Relaxed structures: ZnAl2O4

Shear strain was applied to ZnAl2O4 between [001] and [110]. The strain is the decrease of the right angle between them, in hundredths of a radian. Only the atoms relaxed in the strained cells.

ZnAl2O4 (Fd-3m), +1.5% shear strain between [001] and [110], relaxed in HSE06 (VASP):
{"group": "C2/m", "cell": {"a": 9.837, "b": 5.72, "c": 5.72, "beta": 124.69}, "sites": [["Al", "2b", 0, 0.5, 0], ["Al", "2d", 0, 0.5, 0.5], ["Al", "4e", 0.25, 0.25, 0], ["O", "4i", 0.2352, 0.5, 0.2057], ["O", "4i", 0.2359, 0.5, 0.7641], ["O", "8j", 0.0144, 0.2789, 0.7644], ["Zn", "4i", 0.125, 0, 0.3778]]}

ZnAl2O4 (Fd-3m), +1.5% shear strain between [001] and [110], relaxed in PBEsol (VASP):
{"group": "C2/m", "cell": {"a": 9.847, "b": 5.726, "c": 5.726, "beta": 124.69}, "sites": [["Al", "2b", 0, 0.5, 0], ["Al", "2d", 0, 0.5, 0.5], ["Al", "4e", 0.25, 0.25, 0], ["O", "4i", 0.2357, 0.5, 0.2069], ["O", "4i", 0.2363, 0.5, 0.7637], ["O", "8j", 0.014, 0.2781, 0.764], ["Zn", "4i", 0.125, 0, 0.3779]]}

ZnAl2O4 (Fd-3m), +1.5% shear strain between [001] and [110], relaxed in r2SCAN (VASP):
{"group": "C2/m", "cell": {"a": 9.827, "b": 5.714, "c": 5.714, "beta": 124.69}, "sites": [["Al", "2b", 0, 0.5, 0], ["Al", "2d", 0, 0.5, 0.5], ["Al", "4e", 0.25, 0.25, 0], ["O", "4i", 0.2354, 0.5, 0.2061], ["O", "4i", 0.2361, 0.5, 0.7639], ["O", "8j", 0.0143, 0.2786, 0.7643], ["Zn", "4i", 0.125, 0, 0.3779]]}

ZnAl2O4 (Fd-3m), +3% shear strain between [001] and [110], relaxed in HSE06 (VASP):
{"group": "C2/m", "cell": {"a": 9.767, "b": 5.72, "c": 5.721, "beta": 124.11}, "sites": [["Al", "2a", 0, 0, 0], ["Al", "2c", 0, 0, 0.5], ["Al", "4f", 0.25, 0.25, 0.5], ["O", "4i", 0.2349, 0, 0.7046], ["O", "4i", 0.2363, 0, 0.2637], ["O", "8j", 0.0144, 0.2212, 0.2643], ["Zn", "4i", 0.1249, 0.5, 0.8805]]}

ZnAl2O4 (Fd-3m), +3% shear strain between [001] and [110], relaxed in PBEsol (VASP):
{"group": "C2/m", "cell": {"a": 9.777, "b": 5.726, "c": 5.727, "beta": 124.11}, "sites": [["Al", "2b", 0, 0.5, 0], ["Al", "2d", 0, 0.5, 0.5], ["Al", "4e", 0.25, 0.25, 0], ["O", "4i", 0.2354, 0.5, 0.2059], ["O", "4i", 0.2366, 0.5, 0.7634], ["O", "8j", 0.014, 0.2781, 0.764], ["Zn", "4i", 0.1249, 0, 0.3807]]}

ZnAl2O4 (Fd-3m), +3% shear strain between [001] and [110], relaxed in r2SCAN (VASP):
{"group": "C2/m", "cell": {"a": 9.757, "b": 5.714, "c": 5.714, "beta": 124.11}, "sites": [["Al", "2a", 0, 0, 0], ["Al", "2c", 0, 0, 0.5], ["Al", "4f", 0.25, 0.25, 0.5], ["O", "4i", 0.235, 0, 0.705], ["O", "4i", 0.2365, 0, 0.2636], ["O", "8j", 0.0143, 0.2214, 0.2642], ["Zn", "4i", 0.1249, 0.5, 0.8809]]}

ZnAl2O4 (Fd-3m), +4.5% shear strain between [001] and [110], relaxed in HSE06 (VASP):
{"group": "C2/m", "cell": {"a": 9.697, "b": 5.72, "c": 5.721, "beta": 123.54}, "sites": [["Al", "2a", 0, 0, 0], ["Al", "2c", 0, 0, 0.5], ["Al", "4f", 0.25, 0.25, 0.5], ["O", "4i", 0.2346, 0, 0.7036], ["O", "4i", 0.2366, 0, 0.2634], ["O", "8j", 0.0144, 0.2212, 0.2642], ["Zn", "4i", 0.1248, 0.5, 0.8832]]}

ZnAl2O4 (Fd-3m), +4.5% shear strain between [001] and [110], relaxed in PBEsol (VASP):
{"group": "C2/m", "cell": {"a": 9.707, "b": 5.726, "c": 5.727, "beta": 123.54}, "sites": [["Al", "2b", 0, 0.5, 0], ["Al", "2d", 0, 0.5, 0.5], ["Al", "4e", 0.25, 0.25, 0], ["O", "4i", 0.2351, 0.5, 0.2049], ["O", "4i", 0.237, 0.5, 0.7631], ["O", "8j", 0.014, 0.278, 0.7639], ["Zn", "4i", 0.1248, 0, 0.3835]]}

ZnAl2O4 (Fd-3m), +4.5% shear strain between [001] and [110], relaxed in r2SCAN (VASP):
{"group": "C2/m", "cell": {"a": 9.687, "b": 5.714, "c": 5.715, "beta": 123.54}, "sites": [["Al", "2a", 0, 0, 0], ["Al", "2c", 0, 0, 0.5], ["Al", "4f", 0.25, 0.25, 0.5], ["O", "4i", 0.2347, 0, 0.7039], ["O", "4i", 0.2369, 0, 0.2632], ["O", "8j", 0.0142, 0.2215, 0.2641], ["Zn", "4i", 0.1249, 0.5, 0.8838]]}
